Relaxed structures: SiAs2

In SiAs2, one Si atom in 16 (site 1 of 2) was replaced by Al, Ga or In. All runs used one cell of 48 atoms, in which the atoms and the lattice relaxed.

SiAs2 (Pbam), relaxed in r2SCAN+D3(BJ):
{"group": "Pbam", "cell": {"a": 10.133, "b": 14.952, "c": 3.651}, "sites": [["As", "4g", 0.1641, 0.2946, 0], ["As", "4g", 0.2297, 0.5443, 0], ["As", "4h", 0.0495, 0.8901, 0.5], ["As", "4h", 0.1006, 0.6139, 0.5], ["Si", "4g", 0.0894, 0.1457, 0], ["Si", "4h", 0.1927, 0.7643, 0.5]]}

SiAs2 (Pbam), relaxed in rVV10:
{"group": "Pbam", "cell": {"a": 10.266, "b": 14.999, "c": 3.744}, "sites": [["As", "4g", 0.1573, 0.2951, 0], ["As", "4g", 0.2316, 0.5409, 0], ["As", "4h", 0.0548, 0.8936, 0.5], ["As", "4h", 0.1018, 0.6134, 0.5], ["Si", "4g", 0.0848, 0.1431, 0], ["Si", "4h", 0.1982, 0.7653, 0.5]]}

SiAs2 (Pbam), relaxed in HSE06+D3(BJ):
{"group": "Pbam", "cell": {"a": 9.723, "b": 14.442, "c": 3.631}, "sites": [["As", "4g", 0.1539, 0.2919, 0], ["As", "4g", 0.2227, 0.5356, 0], ["As", "4h", 0.0589, 0.898, 0.5], ["As", "4h", 0.0925, 0.6108, 0.5], ["Si", "4g", 0.0864, 0.1369, 0], ["Si", "4h", 0.1962, 0.763, 0.5]]}

Al substituting for Si (site 1 of 2) in SiAs2 (Pbam), 1 in 16, relaxed in r2SCAN+D3(BJ):
48
Lattice="0 0 7.3452 9.9684 0.0112 0 0.0161 14.9308 0" pbc="T T T"
As 2.879 0.615 0
Al 0.904 2.099 0
As 6.551 3.074 0
As 1.551 4.459 0
Si 5.85 5.327 0
As 7.729 6.789 0
As 2.294 8.103 0
Si 4.141 9.602 0
As 8.403 10.59 0
As 3.417 11.837 0
Si 9.119 12.829 0
As 7.255 14.311 0
As 3.989 1.811 1.844
Si 8.007 3.438 1.849
Si 2.983 4.032 1.816
As 8.976 5.684 1.836
As 4.461 5.892 1.84
As 5.551 9.084 1.836
As 1.006 9.165 1.835
Si 6.949 11.005 1.837
Si 1.962 11.411 1.835
As 5.98 13.237 1.838
As 0.561 13.331 1.837
As 9.415 1.553 1.862
As 2.752 0.685 3.673
Si 0.818 2.105 3.673
As 6.524 3.096 3.673
As 1.535 4.37 3.673
Si 5.857 5.346 3.673
As 7.74 6.799 3.673
As 2.291 8.103 3.673
Si 4.143 9.599 3.673
As 8.404 10.593 3.673
As 3.413 11.833 3.673
Si 9.118 12.833 3.673
As 7.257 14.324 3.673
As 9.415 1.553 5.483
As 3.989 1.811 5.502
Si 8.007 3.438 5.496
Si 2.983 4.032 5.529
As 8.976 5.684 5.509
As 4.461 5.892 5.505
As 5.551 9.084 5.51
As 1.006 9.165 5.51
Si 6.949 11.005 5.508
Si 1.962 11.411 5.511
As 5.98 13.237 5.507
As 0.561 13.331 5.509

Al substituting for Si (site 1 of 2) in SiAs2 (Pbam), 1 in 16, relaxed in rVV10:
48
Lattice="0 0 7.5244 10.1618 0.0208 0 0.0307 14.9968 0" pbc="T T T"
As 2.895 0.575 0
Al 0.883 2.085 0
As 6.637 3.087 0
As 1.534 4.487 0
Si 5.921 5.383 0
As 7.833 6.879 0
As 2.378 8.103 0
Si 4.271 9.624 0
As 8.633 10.612 0
As 3.557 11.912 0
Si 9.349 12.904 0
As 7.444 14.41 0
As 9.562 1.553 1.906
As 4.045 1.798 1.888
Si 8.12 3.473 1.894
Si 2.996 4.055 1.862
As 9.128 5.757 1.881
As 4.502 5.953 1.884
As 5.706 9.085 1.88
As 1.064 9.208 1.88
Si 7.148 11.033 1.882
Si 2.069 11.483 1.879
As 6.138 13.3 1.883
As 0.618 13.425 1.882
As 2.768 0.642 3.762
Si 0.798 2.093 3.762
As 6.609 3.111 3.762
As 1.519 4.405 3.762
Si 5.926 5.403 3.762
As 7.844 6.89 3.762
As 2.375 8.104 3.762
Si 4.274 9.621 3.762
As 8.633 10.613 3.762
As 3.551 11.908 3.762
Si 9.348 12.904 3.762
As 7.449 14.423 3.762
As 9.562 1.553 5.618
As 4.045 1.798 5.636
Si 8.12 3.473 5.63
As 9.128 5.757 5.643
As 4.502 5.953 5.64
As 5.706 9.085 5.645
As 1.064 9.208 5.644
Si 7.148 11.033 5.643
Si 2.069 11.483 5.645
As 6.138 13.3 5.641
As 0.618 13.425 5.642
Si 2.996 4.055 5.663

Al substituting for Si (site 1 of 2) in SiAs2 (Pbam), 1 in 16, relaxed in HSE06+D3(BJ):
48
Lattice="0 0 7.2968 9.5862 -0.0039 0 -0.0067 14.4434 0" pbc="T T T"
As 2.83 0.46 0
Al 0.852 1.899 0
As 6.206 3.007 0
As 1.382 4.263 0
Si 5.586 5.262 0
As 7.469 6.687 0
As 2.131 7.716 0
Si 3.992 9.167 0
As 8.158 10.263 0
As 3.367 11.413 0
Si 8.784 12.51 0
As 6.905 13.946 0
As 8.959 1.4 1.847
As 3.907 1.696 1.831
Si 7.663 3.35 1.837
Si 2.824 3.861 1.802
As 8.689 5.552 1.825
As 4.189 5.787 1.827
As 5.406 8.679 1.823
As 0.881 8.821 1.823
Si 6.703 10.655 1.826
Si 1.907 11.015 1.821
As 5.668 12.837 1.829
As 0.612 12.994 1.825
As 2.701 0.535 3.648
Si 0.759 1.918 3.648
As 6.18 3.027 3.648
As 1.38 4.183 3.648
Si 5.591 5.279 3.648
As 7.478 6.696 3.648
As 2.128 7.716 3.648
Si 3.994 9.166 3.648
As 8.158 10.261 3.648
As 3.36 11.409 3.648
Si 8.783 12.509 3.648
As 6.916 13.965 3.648
As 8.959 1.4 5.45
As 3.907 1.696 5.466
Si 7.663 3.35 5.46
Si 2.824 3.861 5.495
As 8.689 5.552 5.472
As 4.189 5.787 5.47
As 5.406 8.679 5.474
As 0.881 8.821 5.474
Si 6.703 10.655 5.471
Si 1.907 11.015 5.476
As 5.668 12.837 5.468
As 0.612 12.994 5.472

Ga substituting for Si (site 1 of 2) in SiAs2 (Pbam), 1 in 16, relaxed in r2SCAN+D3(BJ):
48
Lattice="0 0 7.3444 9.9721 0.008 0 0.0115 14.9128 0" pbc="T T T"
As 2.856 0.624 0
Ga 0.877 2.085 0
As 6.55 3.066 0
As 1.555 4.434 0
Si 5.852 5.32 0
As 7.732 6.779 0
As 2.293 8.091 0
Si 4.14 9.59 0
As 8.402 10.577 0
As 3.416 11.824 0
Si 9.122 12.814 0
As 7.26 14.299 0
As 3.993 1.796 1.842
Si 2.991 4.019 1.816
As 8.978 5.672 1.836
As 4.462 5.884 1.838
As 5.55 9.074 1.835
As 1.006 9.154 1.835
Si 6.949 10.994 1.836
Si 1.961 11.399 1.835
As 5.982 13.228 1.838
As 0.559 13.319 1.837
As 9.411 1.545 1.869
Si 8.003 3.43 1.851
As 2.75 0.677 3.672
Si 0.821 2.104 3.672
As 6.518 3.089 3.672
As 1.544 4.366 3.672
Si 5.857 5.341 3.672
As 7.744 6.789 3.672
As 2.291 8.092 3.672
Si 4.142 9.587 3.672
As 8.402 10.579 3.672
As 3.412 11.821 3.672
Si 9.12 12.816 3.672
As 7.263 14.31 3.672
As 9.411 1.545 5.475
As 3.993 1.796 5.503
Si 8.003 3.43 5.493
Si 2.991 4.019 5.529
As 8.978 5.672 5.509
As 4.462 5.884 5.506
As 5.55 9.074 5.509
As 1.006 9.154 5.509
Si 6.949 10.994 5.508
Si 1.961 11.399 5.51
As 5.982 13.228 5.507
As 0.559 13.319 5.508

Ga substituting for Si (site 1 of 2) in SiAs2 (Pbam), 1 in 16, relaxed in rVV10:
48
Lattice="0 0 7.5259 10.1715 0.0178 0 0.0263 14.9799 0" pbc="T T T"
As 2.883 0.579 0
Ga 0.855 2.074 0
As 6.634 3.077 0
As 1.538 4.481 0
Si 5.922 5.375 0
As 7.837 6.866 0
As 2.383 8.093 0
Si 4.278 9.613 0
As 8.641 10.596 0
As 3.563 11.902 0
Si 9.361 12.887 0
As 7.456 14.395 0
As 9.554 1.54 1.919
As 4.046 1.788 1.888
Si 8.114 3.462 1.898
Si 3 4.049 1.861
As 9.129 5.741 1.881
As 4.504 5.948 1.884
As 5.712 9.074 1.88
As 1.07 9.199 1.881
Si 7.157 11.02 1.882
Si 2.075 11.473 1.88
As 6.147 13.289 1.884
As 0.619 13.412 1.883
As 2.762 0.638 3.763
Si 0.793 2.094 3.763
As 6.6 3.105 3.763
As 1.522 4.404 3.763
Si 5.927 5.4 3.763
As 7.85 6.878 3.763
As 2.381 8.095 3.763
Si 4.281 9.611 3.763
As 8.639 10.597 3.763
As 3.557 11.898 3.763
Si 9.361 12.886 3.763
As 7.464 14.408 3.763
As 9.554 1.54 5.607
As 4.046 1.788 5.638
Si 8.114 3.462 5.628
As 9.129 5.741 5.645
As 4.504 5.948 5.642
As 5.712 9.074 5.646
As 1.07 9.199 5.645
Si 7.157 11.02 5.644
Si 2.075 11.473 5.646
As 6.147 13.289 5.642
As 0.619 13.412 5.643
Si 3 4.049 5.664

Ga substituting for Si (site 1 of 2) in SiAs2 (Pbam), 1 in 16, relaxed in HSE06+D3(BJ):
48
Lattice="0 0 7.2996 9.6008 -0.0156 0 -0.0239 14.4177 0" pbc="T T T"
As 2.796 0.462 0
Ga 0.813 1.889 0
As 6.2 2.983 0
As 1.397 4.24 0
Si 5.588 5.242 0
As 7.475 6.659 0
As 2.122 7.705 0
Si 3.988 9.152 0
As 8.153 10.236 0
As 3.37 11.401 0
Si 8.791 12.479 0
As 6.917 13.924 0
As 3.91 1.665 1.83
Si 7.653 3.325 1.841
Si 2.837 3.836 1.804
As 8.69 5.519 1.825
As 4.192 5.768 1.827
As 5.401 8.661 1.823
As 0.88 8.817 1.824
Si 6.7 10.636 1.826
Si 1.909 11.007 1.822
As 5.671 12.823 1.829
As 0.603 12.977 1.826
As 8.958 1.38 1.858
As 2.69 0.52 3.65
Si 0.756 1.916 3.65
As 6.166 3.007 3.65
As 1.393 4.174 3.65
Si 5.591 5.265 3.65
As 7.485 6.669 3.65
As 2.12 7.707 3.65
Si 3.992 9.149 3.65
As 8.152 10.233 3.65
As 3.363 11.396 3.65
Si 8.791 12.476 3.65
As 6.929 13.941 3.65
As 8.958 1.38 5.441
As 3.91 1.665 5.47
Si 7.653 3.325 5.458
Si 2.837 3.836 5.496
As 8.69 5.519 5.475
As 4.192 5.768 5.473
As 5.401 8.661 5.476
As 0.88 8.817 5.476
Si 6.7 10.636 5.474
Si 1.909 11.007 5.477
As 5.671 12.823 5.471
As 0.603 12.977 5.474

In substituting for Si (site 1 of 2) in SiAs2 (Pbam), 1 in 16, relaxed in r2SCAN+D3(BJ):
48
Lattice="0 0 7.3626 10.041 0.0394 0 0.057 14.9769 0" pbc="T T T"
As 3.107 0.598 0
In 0.914 2.054 0
As 6.589 3.088 0
As 1.597 4.584 0
Si 5.885 5.347 0
As 7.769 6.796 0
As 2.378 8.156 0
Si 4.217 9.665 0
As 8.496 10.62 0
As 3.465 11.89 0
Si 9.223 12.859 0
As 7.359 14.342 0
Si 3.007 4.11 1.819
As 9.018 5.69 1.839
As 4.512 5.943 1.845
As 5.623 9.144 1.84
As 1.078 9.199 1.841
Si 7.045 11.048 1.841
Si 2.017 11.447 1.84
As 0.586 13.347 1.841
As 6.076 13.275 1.84
As 4.041 1.897 1.869
Si 8.033 3.456 1.867
As 9.398 1.543 1.961
As 2.785 0.74 3.681
Si 0.81 2.134 3.681
As 6.53 3.139 3.681
As 1.546 4.406 3.681
Si 5.897 5.396 3.681
As 7.797 6.818 3.681
As 2.375 8.153 3.681
Si 4.217 9.663 3.681
As 8.496 10.629 3.681
As 3.462 11.889 3.681
Si 9.219 12.868 3.681
As 7.353 14.357 3.681
As 9.398 1.543 5.401
As 4.041 1.897 5.494
Si 8.033 3.456 5.496
Si 3.007 4.11 5.543
As 9.018 5.69 5.524
As 4.512 5.943 5.517
As 5.623 9.144 5.522
As 1.078 9.199 5.522
Si 7.045 11.048 5.522
Si 2.017 11.447 5.523
As 0.586 13.347 5.521
As 6.076 13.275 5.523

In substituting for Si (site 1 of 2) in SiAs2 (Pbam), 1 in 16, relaxed in rVV10:
48
Lattice="0 0 7.5465 10.197 0.0424 0 0.0619 15.051 0" pbc="T T T"
As 3.13 0.543 0
In 0.895 2.031 0
As 6.657 3.117 0
As 1.588 4.617 0
Si 5.948 5.419 0
As 7.873 6.898 0
As 2.419 8.152 0
Si 4.312 9.675 0
As 8.684 10.655 0
As 3.579 11.957 0
Si 9.4 12.95 0
As 7.484 14.447 0
As 4.101 1.865 1.919
Si 8.127 3.496 1.913
Si 3.024 4.119 1.866
As 9.161 5.766 1.885
As 4.538 6.01 1.892
As 5.745 9.138 1.885
As 1.101 9.246 1.888
Si 7.199 11.078 1.886
Si 2.096 11.523 1.886
As 6.18 13.337 1.886
As 0.631 13.456 1.889
As 9.502 1.532 2.011
As 2.793 0.684 3.773
Si 0.788 2.112 3.773
As 6.599 3.173 3.773
As 1.532 4.432 3.773
Si 5.958 5.47 3.773
As 7.9 6.921 3.773
As 2.417 8.15 3.773
Si 4.314 9.674 3.773
As 8.68 10.658 3.773
As 3.575 11.957 3.773
Si 9.397 12.951 3.773
As 7.485 14.464 3.773
As 9.502 1.532 5.536
As 4.101 1.865 5.628
Si 8.127 3.496 5.634
Si 3.024 4.119 5.681
As 9.161 5.766 5.661
As 4.538 6.01 5.655
As 5.745 9.138 5.661
As 1.101 9.246 5.659
Si 7.199 11.078 5.661
Si 2.096 11.523 5.661
As 6.18 13.337 5.661
As 0.631 13.456 5.657

In substituting for Si (site 1 of 2) in SiAs2 (Pbam), 1 in 16, relaxed in HSE06+D3(BJ):
48
Lattice="0 0 7.3181 9.6512 0.0199 0 0.0277 14.4624 0" pbc="T T T"
As 3.014 0.441 0
In 0.846 1.86 0
As 6.231 3.018 0
As 1.439 4.385 0
Si 5.623 5.28 0
As 7.521 6.688 0
As 2.2 7.748 0
Si 4.061 9.206 0
As 8.248 10.278 0
As 3.41 11.443 0
Si 8.879 12.527 0
As 6.99 13.954 0
Si 2.857 3.912 1.807
As 8.73 5.54 1.829
As 4.237 5.829 1.833
As 5.471 8.712 1.828
As 0.942 8.836 1.83
Si 6.793 10.671 1.829
Si 1.955 11.035 1.828
As 5.753 12.845 1.831
As 0.637 12.997 1.832
As 8.927 1.387 1.944
As 3.952 1.745 1.856
Si 7.672 3.358 1.857
As 2.711 0.574 3.659
Si 0.743 1.942 3.659
As 6.171 3.072 3.659
As 1.401 4.209 3.659
Si 5.633 5.331 3.659
As 7.547 6.71 3.659
As 2.198 7.745 3.659
Si 4.062 9.204 3.659
As 8.245 10.28 3.659
As 3.405 11.443 3.659
Si 8.874 12.528 3.659
As 6.993 13.976 3.659
As 8.927 1.387 5.374
As 3.952 1.745 5.462
Si 7.672 3.358 5.461
Si 2.857 3.912 5.511
As 8.73 5.54 5.489
As 4.237 5.829 5.485
As 5.471 8.712 5.49
As 0.942 8.836 5.488
Si 6.793 10.671 5.489
Si 1.955 11.035 5.49
As 5.753 12.845 5.488
As 0.637 12.997 5.486
